Relaxed structures: In3Al2P4As

One point defect at a time was put into In3Al2P4As: P vacancy (site 2 of 4); P interstitial. The perfect cell has 30 atoms. Its lattice was held, and the atoms relaxed.

In3Al2P4As (Cm), relaxed in r2SCAN (VASP):
{"group": "Cm", "cell": {"a": 13.469, "b": 4.073, "c": 9.996, "beta": 119.37}, "sites": [["Al", "2a", 0.1964, 0, 0.7974], ["Al", "2a", 0.404, 0, 0.6017], ["As", "2a", 0.0951, 0.5, 0.1501], ["In", "2a", 0.1081, 0.5, 0.4198], ["In", "2a", 0.3039, 0.5, 0.2002], ["In", "2a", 0.4883, 0.5, 0.9792], ["P", "2a", 0.218, 0, 0.5751], ["P", "2a", 0.2839, 0.5, 0.932], ["P", "2a", 0.4025, 0, 0.3641], ["P", "2a", 0.4997, 0.5, 0.7303]]}

A neutral P vacancy (site 2 of 4) in In3Al2P4As (Cm), 30-atom cell, relaxed in r2SCAN (VASP):
29
Lattice="-6.7346 -6.1088 0.0019 -6.7346 6.1088 0.0019 4.9003 0 -8.7125" pbc="T T T"
As -1.236 -4.101 -7.416
As -1.236 4.101 -7.416
As -1.418 0 -7.219
In -5.396 -1.684 -6.97
In -5.396 1.684 -6.97
In 1.205 0 -6.917
P -4.941 -3.929 -5.601
P -4.941 3.929 -5.601
In -2.437 -4.052 -5.081
In -2.437 4.052 -5.081
In -2.952 0 -4.922
P -8.336 0 -3.793
P -1.751 -2.012 -3.717
P -1.751 2.012 -3.717
Al -6.091 -4.083 -3.527
Al -6.091 4.083 -3.527
Al -5.961 0 -3.347
P -12.115 0 -2.402
P -5.392 -2.071 -2.332
P -5.392 2.071 -2.332
Al -9.749 0 -1.839
Al -3.064 -2.056 -1.747
Al -3.064 2.056 -1.747
P -9.256 -2.003 -0.609
P -2.62 0 -0.564
P -9.256 2.003 -0.609
In -0.076 0 -0.218
In -6.74 -1.992 -0.13
In -6.74 1.992 -0.13

A neutral P vacancy (site 2 of 4) in In3Al2P4As (Cm), 30-atom cell, relaxed in PBEsol (VASP):
29
Lattice="-6.7265 -6.0988 0.0014 -6.7265 6.0988 0.0014 4.8939 0 -8.6728" pbc="T T T"
As -1.224 -4.091 -7.383
As -1.224 4.091 -7.383
As -1.428 0 -7.164
In -5.381 -1.686 -6.921
In 1.198 0 -6.884
In -5.381 1.686 -6.921
P -4.931 -3.926 -5.582
P -4.931 3.926 -5.582
In -2.437 -4.052 -5.056
In -2.437 4.052 -5.056
In -2.994 0 -4.89
P -8.312 0 -3.784
P -1.762 -2.002 -3.712
P -1.762 2.002 -3.712
Al -6.091 -4.082 -3.512
Al -6.091 4.082 -3.512
Al -5.916 0 -3.389
P -12.1 0 -2.386
P -5.391 -2.07 -2.327
P -5.391 2.07 -2.327
Al -9.73 0 -1.831
Al -3.066 -2.056 -1.735
Al -3.066 2.056 -1.735
P -9.24 -1.998 -0.593
P -2.619 0 -0.556
P -9.24 1.998 -0.593
In -0.077 0 -0.214
In -6.728 -1.978 -0.134
In -6.728 1.978 -0.134

A neutral P interstitial in In3Al2P4As (Cm), 30-atom cell, relaxed in r2SCAN (VASP):
31
Lattice="-6.7346 -6.1088 0.0019 -6.7346 6.1088 0.0019 4.9003 0 -8.7125" pbc="T T T"
As -1.093 -4.073 -7.361
As -1.253 -0.176 -7.189
As -1.253 4.248 -7.189
P -2.102 2.036 -7.126
In -5.419 -2.036 -6.914
In 1.315 0 -6.916
In -5.051 2.036 -6.905
P -4.95 -4.073 -5.506
P -4.889 -0.038 -5.485
P -4.889 4.111 -5.485
In -2.442 -4.073 -5.12
In -2.432 -0.078 -4.853
In -2.432 4.151 -4.853
P -1.754 -2.14 -3.599
P -8.489 0.103 -3.598
P -1.734 2.036 -3.612
Al -6.129 -0.003 -3.505
Al -6.129 4.076 -3.505
Al -6.104 -4.073 -3.44
P -5.366 2.036 -2.478
P -5.522 -1.997 -2.363
P 1.213 -0.039 -2.365
Al -3.24 -1.989 -1.779
Al -9.974 -0.047 -1.777
Al -3.099 2.036 -1.681
In -7.212 2.036 -0.831
P -9.712 2.036 -0.72
P -9.352 -2.025 -0.551
P -2.617 -0.012 -0.553
In -6.82 -2.094 -0.154
In -0.085 0.057 -0.156

A neutral P interstitial in In3Al2P4As (Cm), 30-atom cell, relaxed in PBEsol (VASP):
31
Lattice="-6.7265 -6.0988 0.0014 -6.7265 6.0988 0.0014 4.8939 0 -8.6728" pbc="T T T"
As -1.08 -4.066 -7.332
As -1.237 -0.136 -7.153
As -1.237 4.202 -7.153
P -2.152 2.033 -7.113
In -5.392 -2.044 -6.882
In 1.335 0.011 -6.883
In -5.06 2.033 -6.862
P -4.936 -4.066 -5.473
P -4.872 -0.044 -5.467
P -4.872 4.11 -5.467
In -2.44 -4.066 -5.103
In -2.423 -0.09 -4.82
In -2.423 4.156 -4.82
P -1.753 -2.153 -3.577
P -8.479 0.12 -3.575
P -1.733 2.033 -3.612
Al -6.122 0.003 -3.491
Al -6.122 4.063 -3.491
Al -6.097 -4.066 -3.414
P -5.347 2.033 -2.471
P -5.522 -1.988 -2.354
P 1.205 -0.045 -2.355
Al -3.243 -1.978 -1.765
Al -9.97 -0.055 -1.764
Al -3.087 2.033 -1.671
In -7.252 2.033 -0.88
P -9.754 2.033 -0.705
P -9.325 -2.022 -0.545
P -2.598 -0.011 -0.547
In -6.804 -2.07 -0.151
In -0.078 0.037 -0.152
